Computed properties of Ru10CuPd (P-6m2)

This crystal was modelled from Co5Ag (P-6m2; itself made from Co by substitution) by replacing Ag by Cu, then making a 1 + 1 superlattice of Cu and Pd (0001) planes, then replacing Co by Ru.

Method
The geometry is from PBEsol (Quantum ESPRESSO, 45 Ry cutoff) under symmetry constraints. Values from the machine-learned potential MACE-MPA-0 follow a separate relaxation.

Computing times, on virtual CPUs of a shared Intel Xeon server
Method | k-points | One run
PBEsol (Quantum ESPRESSO) | 14×14×1 | 5.9 min on 8 CPUs
r2SCAN (GPAW) | 14×14×1 | not given
MACE-MPA-0 | n/a | under 1 s on 1 CPU
One run is the wall time to compute the 12-atom cell from scratch, at fixed geometry with those k-points, plus any analysis of its bands, orbitals and charges, which differs between methods.

The density of states is a broadened average over interpolated bands, and can be 20% or more from the value at the Fermi level itself.

Structure
The crystal is hexagonal (P-6m2). Its primitive cell in extended XYZ format, in Å:
12
Lattice="2.6879 0 0 -1.344 2.3278 0 0 0 25.5464" pbc="T T T"
Ru 1.344 0.776 4.131
Ru 1.344 0.776 17.035
Ru 1.344 0.776 8.643
Ru 1.344 0.776 21.285
Ru 0 1.552 10.7
Ru 0 1.552 23.34
Ru 1.344 0.776 25.479
Ru 1.344 0.776 12.84
Ru 0 1.552 2.073
Ru 0 1.552 14.98
Pd 0 1.552 6.387
Cu 0 1.552 19.16

Properties
Property | Method and value
Formation energy (eV/atom) | PBEsol gives 0.064, MACE-MPA-0 gives 0.087
Volume per atom (Å³) | PBEsol gives 13.32, MACE-MPA-0 gives 13.88
Bulk modulus (GPa) | MACE-MPA-0 gives 290
Density of states within 0.4 eV of E_F (states/eV per atom) | PBEsol gives 0.87

It has no band gap in PBEsol, and the states at the Fermi level are mainly Ru d. TM in the program VASP has no result, as it failed a test of convergence.

Stability
At 0 K, MACE-MPA-0 finds no imaginary vibration at the zone centre. In PBEsol it is unstable against its elements.